Orthorhombic Mg2Cd2S3Te from first principles

The starting structure is that of MgCdS2 (P4/mmm), with 1/4 of the S replaced by Te in one ordered arrangement.

We optimised the atoms and lattice with plane-wave PBEsol in our DFT code, keeping the symmetry. For comparison we relaxed it with the machine-learned potential PET-OMat-S, r2SCAN (our DFT code) and MS-PBEl (VASP).

Computing times, on virtual CPUs of a shared AMD EPYC server
Method | k-points | One run
PBEsol (our DFT code) | 6×6×9 | 36 s on 1 CPU
r2SCAN (our DFT code) | 6×6×9 | 41 s on 1 CPU
MS-PBEl (VASP) | 6×6×9 | not given
HSE06 (our DFT code) | 5×5×7 | 41 s on 4 CPUs
PET-OMat-S | n/a | under 1 s on 1 CPU
One run is the wall time to compute the 8-atom cell from scratch, at fixed geometry with those k-points, plus any analysis of its bands, orbitals and charges, which differs between methods.

The formation energy's elemental references include the S8 molecule. MS-PBEl is a meta-GGA “made simple”, meant for molecules on metals. The density of states is a broadened average over interpolated bands, and can be 20% or more from the value at the Fermi level itself.

The crystal is orthorhombic (Cmmm). Its primitive cell in POSCAR format:
Mg2Cd2S3Te
1.0
3.89 -5.5122 0
3.89 5.5122 0
0 0 3.8645
Mg S Cd Te
2 3 2 1
Direct
0.7605 0.2395 0.5
0.2395 0.7605 0.5
0 0.5 0
0.5 0 0
0 0 0.5
0.7669 0.7669 0
0.2331 0.2331 0
0.5 0.5 0.5

Property | PBEsol | PET-OMat-S | r2SCAN | MS-PBEl
Formation energy (eV/atom) | −0.830 | −0.780 | −0.994 | −0.781
Volume per atom (Å³) | 20.72 | 21.70 | 21.25 | 21.48
Bulk modulus (GPa) | 72 | 67 | 72 | n/a
Density of states at E_F (states/eV per atom) | 0.10 | n/a | 0.06 | 0.08
Shear modulus (GPa) | 37 | 33 | 38 | n/a
Debye temperature from elasticity (K) | 328 | 316 | 334 | n/a
Highest phonon at Γ (cm⁻¹) | 256 | 249 | 258 | n/a

It has no band gap in PBEsol.

At 0 K, PBEsol finds no imaginary vibration at the zone centre, though the hybrid HSE06 in our DFT code finds it unstable, with imaginary vibration at the zone centre (down to 28i cm⁻¹).